Relaxed structures: SnGeSb4Te8

Biaxial strain was applied to SnGeSb4Te8 in the (100) plane. Positive strain is tensile. Indices refer to the conventional cell of the ordered crystal (C2/m). On the hexagonal axes of the simpler crystal in which Ge and Sn aren't told apart, (100) is of the type {0001}. The atoms and the rest of the lattice relaxed, so that the only stress is the imposed one.

SnGeSb4Te8 (C2/m), relaxed in PBE (GPAW):
{"group": "C2/m", "cell": {"a": 26.506, "b": 4.309, "c": 7.663, "beta": 95.84}, "sites": [["Ge", "2d", 0, 0.5, 0.5], ["Sb", "4i", 0.2127, 0, 0.0831], ["Sb", "4i", 0.2133, 0.5, 0.5811], ["Sn", "2a", 0, 0, 0], ["Te", "4i", 0.0641, 0, 0.3545], ["Te", "4i", 0.0657, 0.5, 0.8383], ["Te", "4i", 0.1468, 0.5, 0.2041], ["Te", "4i", 0.1477, 0, 0.7031]]}

SnGeSb4Te8 (C2/m), -0.8% biaxial strain in the (100) plane, relaxed in PBE (GPAW):
{"group": "C2/m", "cell": {"a": 26.722, "b": 4.276, "c": 7.6, "beta": 95.75}, "sites": [["Ge", "2d", 0, 0.5, 0.5], ["Sb", "4i", 0.2126, 0, 0.0822], ["Sb", "4i", 0.2134, 0.5, 0.5806], ["Sn", "2a", 0, 0, 0], ["Te", "4i", 0.064, 0, 0.3549], ["Te", "4i", 0.0657, 0.5, 0.8383], ["Te", "4i", 0.1467, 0.5, 0.204], ["Te", "4i", 0.1477, 0, 0.7032]]}

SnGeSb4Te8 (C2/m), -1.6% biaxial strain in the (100) plane, relaxed in PBE (GPAW):
{"group": "C2/m", "cell": {"a": 26.945, "b": 4.241, "c": 7.538, "beta": 95.6}, "sites": [["Ge", "2d", 0, 0.5, 0.5], ["Sb", "4i", 0.2127, 0, 0.0819], ["Sb", "4i", 0.2135, 0.5, 0.5801], ["Sn", "2a", 0, 0, 0], ["Te", "4i", 0.0639, 0, 0.355], ["Te", "4i", 0.0656, 0.5, 0.8381], ["Te", "4i", 0.1465, 0.5, 0.2034], ["Te", "4i", 0.1477, 0, 0.7031]]}

SnGeSb4Te8 (C2/m), -2.4% biaxial strain in the (100) plane, relaxed in PBE (GPAW):
{"group": "C2/m", "cell": {"a": 27.164, "b": 4.207, "c": 7.477, "beta": 95.45}, "sites": [["Ge", "2d", 0, 0.5, 0.5], ["Sb", "4i", 0.2129, 0, 0.0819], ["Sb", "4i", 0.2136, 0.5, 0.5799], ["Sn", "2a", 0, 0, 0], ["Te", "4i", 0.0637, 0, 0.3547], ["Te", "4i", 0.0655, 0.5, 0.8377], ["Te", "4i", 0.1463, 0.5, 0.2023], ["Te", "4i", 0.1477, 0, 0.7024]]}

SnGeSb4Te8 (C2/m), -2.4% biaxial strain in the (100) plane, other dimensions held, relaxed in PBE (GPAW):
{"group": "C2/m", "cell": {"a": 26.496, "b": 4.207, "c": 7.477, "beta": 95.74}, "sites": [["Ge", "2d", 0, 0.5, 0.5], ["Sb", "4i", 0.213, 0, 0.0802], ["Sb", "4i", 0.2136, 0.5, 0.5777], ["Sn", "2a", 0, 0, 0], ["Te", "4i", 0.0642, 0, 0.3573], ["Te", "4i", 0.0659, 0.5, 0.8395], ["Te", "4i", 0.1458, 0.5, 0.206], ["Te", "4i", 0.1474, 0, 0.7062]]}
